Relaxed structures: Nb4CN3

One point defect at a time was put into Nb4CN3: N vacancy (site 2 of 2); Nb vacancy (next to 2 C and 4 N). The perfect cell has 24 atoms. Its lattice was held, and the atoms relaxed.

Nb4CN3 (Fmm2), relaxed in PBEsol (Quantum ESPRESSO):
{"group": "Fmm2", "cell": {"a": 5.692, "b": 5.916, "c": 10.238}, "sites": [["C", "4a", 0, 0, 0.3319], ["N", "4a", 0, 0, 0.8336], ["N", "8c", 0, 0.2469, 0.0839], ["Nb", "8b", 0.25, 0.25, 0.4165], ["Nb", "8d", 0.2492, 0, 0.1668]]}

A neutral N vacancy (site 2 of 2) in Nb4CN3 (Fmm2), 24-atom cell, relaxed in PBEsol (Quantum ESPRESSO):
{"group": "Fmm2", "cell": {"a": 5.916, "b": 17.076, "c": 10.238}, "sites": [["C", "4a", 0, 0, 0.9995], ["C", "8c", 0, 0.1656, 0.4985], ["N", "8c", 0, 0.1669, 0.0009], ["N", "8d", 0.2482, 0, 0.7497], ["N", "16e", 0.2458, 0.1669, 0.2503], ["Nb", "8b", 0.25, 0.25, 0.0829], ["Nb", "8c", 0, 0.0829, 0.8334], ["Nb", "8c", 0, 0.0845, 0.3311], ["Nb", "8c", 0, 0.2491, 0.334], ["Nb", "16e", 0.2468, 0.0844, 0.0845]]}

A neutral Nb vacancy (next to 2 C and 4 N) in Nb4CN3 (Fmm2), 24-atom cell, relaxed in PBEsol (Quantum ESPRESSO):
23
Lattice="0 2.9578 -5.1188 0 2.9578 5.1188 8.5379 2.9578 0" pbc="T T T"
Nb 1.41 2.897 -3.366
Nb 7.12 5.913 -3.413
N 2.901 2.847 -1.762
C 8.525 5.822 -1.765
N 5.692 5.916 -1.7
Nb 1.423 1.479 -0.919
Nb 4.127 4.42 -0.855
Nb 7.087 4.444 -0.861
Nb 7.256 7.411 -0.855
N 5.642 4.451 0.849
N 5.742 7.38 0.849
N 0.028 1.445 0.853
N 2.818 1.513 0.853
N 2.876 4.421 0.966
N 8.508 7.41 0.966
Nb 4.264 2.96 1.705
Nb 4.27 5.902 1.709
Nb 7.113 5.93 1.709
Nb 1.436 3.019 1.753
C 2.859 3.052 3.354
C 5.692 5.916 3.406
N 8.483 6.027 3.356
Nb 4.297 4.43 4.257
